Hf3V2Se8Te2 (P3m1)

The starting structure is that of HfSe2 (P-3m1), with 1/5 of the Se replaced by Te and 2/5 of the Hf replaced by V in one ordered arrangement.

The geometry is from PBE+D3(BJ) (VASP, 500 eV cutoff) under symmetry constraints.

Computing times, on virtual CPUs of a shared server
Method | k-points | One run
PBE+D3(BJ) (VASP) | 11×11×1 | 12 min on 16 CPUs
One run is the wall time to compute the 15-atom cell from scratch, at fixed geometry with those k-points, plus any analysis of its bands, orbitals and charges, which differs between methods.

A machine-learned potential finds that this structure, once disturbed, distorts and gains at least 7 meV per atom. The density of states is a broadened average over interpolated bands, and can be 20% or more from the value at the Fermi level itself. The spins were started parallel, and another order may lie lower.

Trigonal, P3m1 (No. 156), with a = 3.625 Å, c = 30.093 Å
V 1a (0, 0, 0.2101), 1a (0, 0, 0.3936)
Se 1c (2/3, 1/3, 0.1626), 1c (2/3, 1/3, 0.3457), 1b (1/3, 2/3, 0.2578), 1c (2/3, 1/3, 0.5332), 1b (1/3, 2/3, 0.4410), 1b (1/3, 2/3, 0.6412), 1c (2/3, 1/3, 0.9520), 1b (1/3, 2/3, 0.8572)
Te 1b (1/3, 2/3, 0.0696), 1c (2/3, 1/3, 0.7397)
Hf 1a (0, 0, 0.0048), 1a (0, 0, 0.5871), 1a (0, 0, 0.8045)

Formation energy (eV/atom): PBE+D3(BJ) gives −0.914
Spin moment per atom (μB): PBE+D3(BJ) gives 0.15
Volume per atom (Å³): PBE+D3(BJ) gives 22.83
Density of states within 0.4 eV of E_F (states/eV per atom): PBE+D3(BJ) gives 0.48

It has no band gap in PBE+D3(BJ), and the states at the Fermi level are mainly V d.